Relaxed structures: Hf2CN

The amount of P in Hf2CN was varied, by putting it in place of one C atom in cells of 64, 32 and 16 atoms. In each cell the atoms and the lattice relaxed.

P substituting for C in Hf2CN (R-3m), 6.25% P, relaxed in PBEsol:
{"group": "R-3m", "cell": {"a": 12.958, "c": 15.857}, "sites": [["C", "9e", 0, 0.5, 0], ["C", "18f", 0, 0.2509, 0], ["C", "18h", 0.0832, 0.1663, 0.6665], ["Hf", "6c", 0, 0, 0.2512], ["Hf", "18h", 0.0008, 0.5004, 0.2511], ["Hf", "18h", 0.0829, 0.1658, 0.4157], ["Hf", "18h", 0.0888, 0.1776, 0.9128], ["Hf", "36i", 0.0021, 0.2508, 0.2521], ["N", "3b", 0, 0, 0.5], ["N", "9d", 0, 0.5, 0.5], ["N", "18g", 0, 0.2495, 0.5], ["N", "18h", 0.0839, 0.1678, 0.1672], ["P", "3a", 0, 0, 0]]}

P substituting for C in Hf2CN (R-3m), 12.5% P, relaxed in PBEsol:
{"group": "R-3m", "cell": {"a": 6.506, "c": 31.822}, "sites": [["C", "3b", 0, 0, 0.5], ["C", "9d", 0, 0.5, 0.5], ["C", "9e", 0, 0.5, 0], ["Hf", "6c", 0, 0, 0.1258], ["Hf", "6c", 0, 0, 0.3745], ["Hf", "18h", 0.0015, 0.5008, 0.1263], ["Hf", "18h", 0.0169, 0.5085, 0.3771], ["N", "6c", 0, 0, 0.2482], ["N", "18h", 0.0021, 0.501, 0.2493], ["P", "3a", 0, 0, 0]]}

P substituting for C in Hf2CN (R-3m), 25% P, relaxed in PBEsol:
{"group": "R-3m", "cell": {"a": 6.573, "c": 16.001}, "sites": [["C", "9e", 0, 0.5, 0], ["Hf", "6c", 0, 0, 0.2508], ["Hf", "18h", 0.0175, 0.5087, 0.2475], ["N", "3b", 0, 0, 0.5], ["N", "9d", 0, 0.5, 0.5], ["P", "3a", 0, 0, 0]]}
